Relaxed structures: SrMgGa4

Films of SrMgGa4 were cut with (10-10) or (11-20) faces. Each has the bulk's composition, and bare surfaces. Indices refer to the conventional cell of the ordered crystal (P6/mmm). The in-plane lattice was held at the bulk's, and all atoms relaxed.

SrMgGa4 (P6/mmm), relaxed in PBEsol (GPAW):
{"group": "P6/mmm", "cell": {"a": 4.557, "c": 7.042}, "sites": [["Ga", "4h", "1/3", "2/3", 0.2982], ["Mg", "1b", 0, 0, 0.5], ["Sr", "1a", 0, 0, 0]]}

The (10-10) surface of SrMgGa4 (P6/mmm), 11.8 Å film, relaxed in r2SCAN (VASP):
18
Lattice="4.5227 0 0 0 7.2055 0 0 0 23.4551" pbc="T T F"
Ga 0 2.32 6.546
Ga 0 4.886 6.546
Sr 2.261 0 7.585
Mg 2.261 3.603 7.741
Ga 0 2.154 9.117
Ga 0 5.052 9.117
Ga 2.261 2.164 10.41
Ga 2.261 5.041 10.41
Sr 0 0 11.728
Mg 0 3.603 11.728
Ga 2.261 2.164 13.045
Ga 2.261 5.041 13.045
Ga 0 2.154 14.338
Ga 0 5.052 14.338
Mg 2.261 3.603 15.714
Sr 2.261 0 15.871
Ga 0 2.32 16.91
Ga 0 4.886 16.91

The (10-10) surface of SrMgGa4 (P6/mmm), 11.8 Å film, relaxed in PBEsol (GPAW):
18
Lattice="4.5575 0 0 0 7.0409 0 0 0 23.4551" pbc="T T F"
Ga 0 2.219 6.514
Ga 0 4.822 6.514
Sr 2.279 0 7.613
Mg 2.279 3.52 7.734
Ga 0 2.059 9.108
Ga 0 4.982 9.108
Ga 2.279 2.072 10.405
Ga 2.279 4.969 10.405
Sr 0 0 11.728
Mg 0 3.52 11.728
Ga 2.279 2.072 13.05
Ga 2.279 4.969 13.05
Ga 0 2.059 14.347
Ga 0 4.982 14.347
Mg 2.279 3.52 15.721
Sr 2.279 0 15.842
Ga 0 2.219 16.941
Ga 0 4.822 16.941

The (11-20) surface of SrMgGa4 (P6/mmm), 9.1 Å film, relaxed in r2SCAN (VASP):
24
Lattice="7.2055 0 0 0 7.8335 0 0 0 19.7908" pbc="T T F"
Mg 3.603 3.917 6.449
Ga 2.278 1.313 6.464
Ga 4.928 1.313 6.464
Sr 0 3.917 6.512
Ga 2.278 6.52 6.464
Ga 4.928 6.52 6.464
Sr 0 0 8.662
Ga 2.187 2.599 8.735
Ga 5.018 2.599 8.735
Ga 2.187 5.235 8.735
Ga 5.018 5.235 8.735
Mg 3.603 0 8.781
Mg 3.603 3.917 11.01
Ga 2.187 1.318 11.056
Ga 5.018 1.318 11.056
Sr 0 3.917 11.129
Ga 2.187 6.516 11.056
Ga 5.018 6.516 11.056
Sr 0 0 13.279
Mg 3.603 0 13.342
Ga 2.278 2.604 13.327
Ga 4.928 2.604 13.327
Ga 2.278 5.23 13.327
Ga 4.928 5.23 13.327

The (11-20) surface of SrMgGa4 (P6/mmm), 9.1 Å film, relaxed in PBEsol (GPAW):
24
Lattice="7.0409 0 0 0 7.8939 0 0 0 19.7908" pbc="T T F"
Ga 2.187 1.317 6.439
Ga 4.854 1.317 6.439
Mg 3.52 3.947 6.407
Ga 2.187 6.577 6.439
Ga 4.854 6.577 6.439
Sr 0 3.947 6.498
Sr 0 0 8.673
Ga 2.118 2.622 8.73
Ga 4.923 2.622 8.73
Ga 2.118 5.272 8.73
Ga 4.923 5.272 8.73
Mg 3.52 0 8.774
Mg 3.52 3.947 11.017
Ga 2.118 1.325 11.06
Ga 4.923 1.325 11.06
Sr 0 3.947 11.118
Ga 2.118 6.569 11.06
Ga 4.923 6.569 11.06
Sr 0 0 13.293
Mg 3.52 0 13.384
Ga 2.187 2.63 13.352
Ga 4.854 2.63 13.352
Ga 2.187 5.264 13.352
Ga 4.854 5.264 13.352
